Relaxed structures: BaSrAl8

A uniaxial stress strained BaSrAl8 along [100]. Positive strain is tensile. Indices refer to the conventional cell of the ordered crystal (C2/m). On the tetragonal axes of the simpler crystal in which Sr and Ba aren't told apart, [100] is of the type <110>. The atoms and the rest of the lattice relaxed, so that the only stress is the imposed one.

BaSrAl8 (Cmmm), -1.6% uniaxial strain along [100], relaxed in PBE (VASP):
{"group": "C2/m", "cell": {"a": 6.285, "b": 11.331, "c": 6.401, "beta": 90.03}, "sites": [["Al", "4g", 0, 0.3824, 0], ["Al", "4h", 0, 0.1174, 0.5], ["Al", "8j", 0.25, 0.25, 0.2508], ["Ba", "2a", 0, 0, 0], ["Sr", "2d", 0, 0.5, 0.5]]}

BaSrAl8 (Cmmm), -0.8% uniaxial strain along [100], relaxed in PBE (VASP):
{"group": "C2/m", "cell": {"a": 6.336, "b": 11.31, "c": 6.393, "beta": 90.04}, "sites": [["Al", "4g", 0, 0.3823, 0], ["Al", "4h", 0, 0.1175, 0.5], ["Al", "8j", 0.25, 0.25, 0.7492], ["Ba", "2a", 0, 0, 0], ["Sr", "2d", 0, 0.5, 0.5]]}

BaSrAl8 (Cmmm), +0.8% uniaxial strain along [100], relaxed in PBE (VASP):
{"group": "C2/m", "cell": {"a": 6.438, "b": 11.272, "c": 6.376, "beta": 90.03}, "sites": [["Al", "4g", 0, 0.382, 0], ["Al", "4h", 0, 0.1179, 0.5], ["Al", "8j", 0.25, 0.25, 0.7491], ["Ba", "2a", 0, 0, 0], ["Sr", "2d", 0, 0.5, 0.5]]}

BaSrAl8 (Cmmm), +1.6% uniaxial strain along [100], relaxed in PBE (VASP):
{"group": "C2/m", "cell": {"a": 6.489, "b": 11.249, "c": 6.372, "beta": 90.0}, "sites": [["Al", "4g", 0, 0.3819, 0], ["Al", "4h", 0, 0.1181, 0.5], ["Al", "8j", 0.25, 0.25, 0.749], ["Ba", "2a", 0, 0, 0], ["Sr", "2d", 0, 0.5, 0.5]]}

BaSrAl8 (Cmmm), +1.6% uniaxial strain along [100], other dimensions held, relaxed in PBE (VASP):
{"group": "C2/m", "cell": {"a": 6.489, "b": 11.288, "c": 6.385, "beta": 90.01}, "sites": [["Al", "4g", 0, 0.3819, 0], ["Al", "4h", 0, 0.1181, 0.5], ["Al", "8j", 0.25, 0.25, 0.749], ["Ba", "2a", 0, 0, 0], ["Sr", "2d", 0, 0.5, 0.5]]}
